Relaxed structures: K4NaCl5

One point defect at a time was put into K4NaCl5: K vacancy (site 2 of 2); Cu interstitial. The perfect cell has 30 atoms. Its lattice was held, and the atoms relaxed.

K4NaCl5 (Immm), relaxed in PBEsol (VASP):
{"group": "Immm", "cell": {"a": 4.307, "b": 6.163, "c": 21.71}, "sites": [["Cl", "2d", 0, 0.5, 0], ["Cl", "4j", 0, 0.5, 0.2019], ["Cl", "4j", 0, 0.5, 0.4107], ["K", "4i", 0, 0, 0.1951], ["K", "4i", 0, 0, 0.4015], ["Na", "2a", 0, 0, 0]]}

A neutral K vacancy (site 2 of 2) in K4NaCl5 (Immm), 30-atom cell, spin-polarized, relaxed in PBEsol (VASP):
29
Lattice="4.3069 6.1626 0 8.6139 -6.1626 0 -2.1535 -3.0813 -10.8548" pbc="T T T"
Na 6.46 -3.081 -10.803
Cl 2.153 0 -10.804
Cl 4.193 -3.094 -9.073
Cl 8.727 -3.069 -9.073
Cl 0 -3.081 -8.926
K 4.307 -6.163 -8.652
K 8.57 -6.118 -8.67
K 4.351 -0.045 -8.67
K 10.707 -3.126 -6.641
K 2.214 -3.037 -6.641
Cl 6.47 -6.283 -6.451
Cl 2.153 0 -6.472
Cl 6.451 0.12 -6.451
Cl 4.307 3.081 -4.397
K 8.599 -6.134 -4.26
Cl 4.205 -3.085 -4.304
Cl 8.716 -3.078 -4.304
K 4.322 -0.029 -4.26
K 8.614 0 -4.281
K 6.46 -3.081 -2.188
K 2.191 3.09 -2.106
K 6.423 3.073 -2.106
Cl 2.153 0 -1.932
Cl 6.452 -0.005 -1.923
Cl 10.776 0.005 -1.923
Cl 8.605 -3.062 -0.002
Na 0.054 0.037 -0.014
Na 4.253 -0.037 -0.014
Cl 8.622 3.062 -0.002
